Relaxed structures: CdZn3S4

The outermost plane of S on both faces of a (11-20) film of CdZn3S4 was replaced by O, Se or Te. The film has 32 atoms in its cell. They relaxed, at the in-plane lattice that an earlier step gave it.

A (11-20) film of CdZn3S4, about 8 Å thick (on the ordered crystal's own axes), relaxed in PBE:
32
Lattice="12.9404 0 0 0 6.793 0 0 0 18.8829" pbc="T T F"
S 4.277 1.005 6.074
S 10.473 1.208 6.427
S 0.672 3.428 6.449
S 7.399 5.646 6.497
Cd 3.091 3.037 6.807
Zn 6.377 0.853 6.927
Zn 12.646 1.442 7.017
Zn 9.557 6.031 7.085
Cd 3.32 0.008 8.2
Zn 9.726 2.283 8.353
Zn 6.621 4.537 8.38
Zn 12.933 4.531 8.379
S 0.75 0.002 8.488
S 7.351 2.269 8.481
S 4.257 4.471 8.501
S 10.543 4.536 8.541
S 10.543 1.139 10.342
S 4.257 1.074 10.382
S 0.75 3.398 10.395
S 7.351 5.665 10.401
Zn 6.621 1.14 10.503
Zn 12.933 1.135 10.503
Zn 9.726 5.68 10.53
Cd 3.32 3.404 10.683
Zn 9.557 2.635 11.798
Zn 12.646 4.839 11.866
Zn 6.377 4.25 11.956
Cd 3.091 6.434 12.075
S 0.672 0.032 12.434
S 7.399 2.249 12.386
S 10.473 4.604 12.456
S 4.277 4.401 12.809

A (11-20) film of CdZn3S4, about 8 Å thick (on the ordered crystal's own axes), with O for the outermost S, relaxed in PBE:
32
Lattice="12.9404 0 0 0 6.793 0 0 0 19.7358" pbc="T T F"
S 10.475 1.23 6.867
S 0.756 3.335 6.877
S 7.321 5.754 6.925
O 4.355 1.117 7.155
Cd 3.144 2.853 7.272
Zn 6.202 0.887 7.46
Zn 12.647 1.392 7.456
Zn 9.495 6.078 7.51
Cd 3.337 6.761 8.716
Zn 9.725 2.311 8.792
Zn 0.009 4.483 8.781
S 4.283 4.451 8.846
Zn 6.639 4.584 8.81
S 7.357 2.322 8.911
S 10.545 4.566 8.933
S 0.762 6.748 8.919
S 10.545 1.17 10.803
S 0.762 3.352 10.817
S 7.357 5.719 10.825
S 4.283 1.055 10.89
Zn 6.639 1.187 10.926
Zn 9.725 5.708 10.944
Zn 0.009 1.087 10.955
Cd 3.337 3.365 11.02
Zn 9.495 2.681 12.226
Zn 6.202 4.284 12.276
Zn 12.647 4.789 12.28
Cd 3.144 6.249 12.464
O 4.355 4.514 12.581
S 7.321 2.357 12.811
S 10.475 4.627 12.869
S 0.756 6.732 12.859

A (11-20) film of CdZn3S4, about 8 Å thick (on the ordered crystal's own axes), with Se for the outermost S, relaxed in PBE:
32
Lattice="12.9404 0 0 0 6.793 0 0 0 19.7358" pbc="T T F"
Se 4.258 0.982 6.319
S 10.47 1.201 6.851
S 0.647 3.451 6.875
S 7.419 5.614 6.92
Cd 3.073 3.08 7.226
Zn 6.428 0.84 7.331
Zn 12.643 1.454 7.443
Zn 9.572 6.018 7.511
Cd 3.321 0.024 8.607
Zn 9.726 2.277 8.778
Zn 6.617 4.523 8.804
Zn 12.929 4.544 8.813
S 0.748 0.014 8.913
S 7.35 2.255 8.911
S 4.252 4.479 8.941
S 10.542 4.528 8.977
S 4.252 1.082 10.795
S 10.542 1.132 10.759
S 0.748 3.411 10.823
S 7.35 5.652 10.825
Zn 6.617 1.127 10.932
Zn 12.929 1.148 10.923
Zn 9.726 5.674 10.958
Cd 3.321 3.421 11.129
Zn 9.572 2.622 12.225
Zn 12.643 4.851 12.293
Zn 6.428 4.236 12.405
Cd 3.073 6.477 12.51
S 7.419 2.218 12.815
S 0.647 0.054 12.861
S 10.47 4.598 12.885
Se 4.258 4.379 13.417

A (11-20) film of CdZn3S4, about 8 Å thick (on the ordered crystal's own axes), with Te for the outermost S, relaxed in PBE:
32
Lattice="12.9404 0 0 0 6.793 0 0 0 19.7358" pbc="T T F"
Te 4.233 0.968 6.064
S 10.467 1.189 6.846
S 0.604 3.486 6.874
S 7.45 5.563 6.92
Cd 3.042 3.156 7.204
Zn 6.502 0.815 7.289
Zn 12.638 1.473 7.443
Zn 9.595 5.997 7.513
Cd 3.323 0.045 8.579
Zn 9.723 2.266 8.775
Zn 6.612 4.498 8.805
Zn 12.922 4.565 8.825
S 0.746 0.034 8.912
S 7.349 2.228 8.91
S 4.244 4.489 8.959
S 10.542 4.514 8.992
S 10.542 1.118 10.744
S 4.244 1.093 10.777
S 0.746 3.431 10.824
S 7.349 5.625 10.826
Zn 6.612 1.102 10.931
Zn 12.922 1.168 10.911
Zn 9.723 5.662 10.961
Cd 3.323 3.441 11.157
Zn 9.595 2.6 12.222
Zn 12.638 4.87 12.293
Zn 6.502 4.211 12.447
Cd 3.042 6.553 12.532
S 7.45 2.166 12.816
S 0.604 0.089 12.862
S 10.467 4.586 12.89
Te 4.233 4.364 13.672
